Relaxed structures: BaPbTi2O6

In BaPbTi2O6, every Ti atom was replaced by Zr or Sn. Each began in the structure of BaPbTi2O6, and the atoms and the lattice relaxed within its symmetry.

BaPbZr2O6 (I4mm), relaxed in PBEsol (GPAW):
{"group": "I4mm", "cell": {"a": 5.875, "c": 8.409}, "sites": [["Ba", "2a", 0, 0, 0.0293], ["O", "4b", 0, 0.5, 0.0145], ["O", "8c", 0.2416, 0.2416, 0.7526], ["Pb", "2a", 0, 0, 0.5691], ["Zr", "4b", 0, 0.5, 0.2763]]}

BaPbSn2O6 (I4mm), relaxed in PBEsol (GPAW):
{"group": "I4mm", "cell": {"a": 5.808, "c": 8.226}, "sites": [["Ba", "2a", 0, 0, 0.0238], ["O", "4b", 0, 0.5, 0.0185], ["O", "8c", 0.2396, 0.2396, 0.7561], ["Pb", "2a", 0, 0, 0.5604], ["Sn", "4b", 0, 0.5, 0.2722]]}

BaPbSn2O6 (I4mm), held on the lattice of BaPbTi2O6, relaxed in PBEsol (GPAW):
{"group": "I4mm", "cell": {"a": 5.559, "c": 8.201}, "sites": [["Ba", "2a", 0, 0, 0.0226], ["O", "4b", 0, 0.5, 0.0201], ["O", "8c", 0.2427, 0.2427, 0.7574], ["Pb", "2a", 0, 0, 0.5481], ["Sn", "4b", 0, 0.5, 0.2749]]}
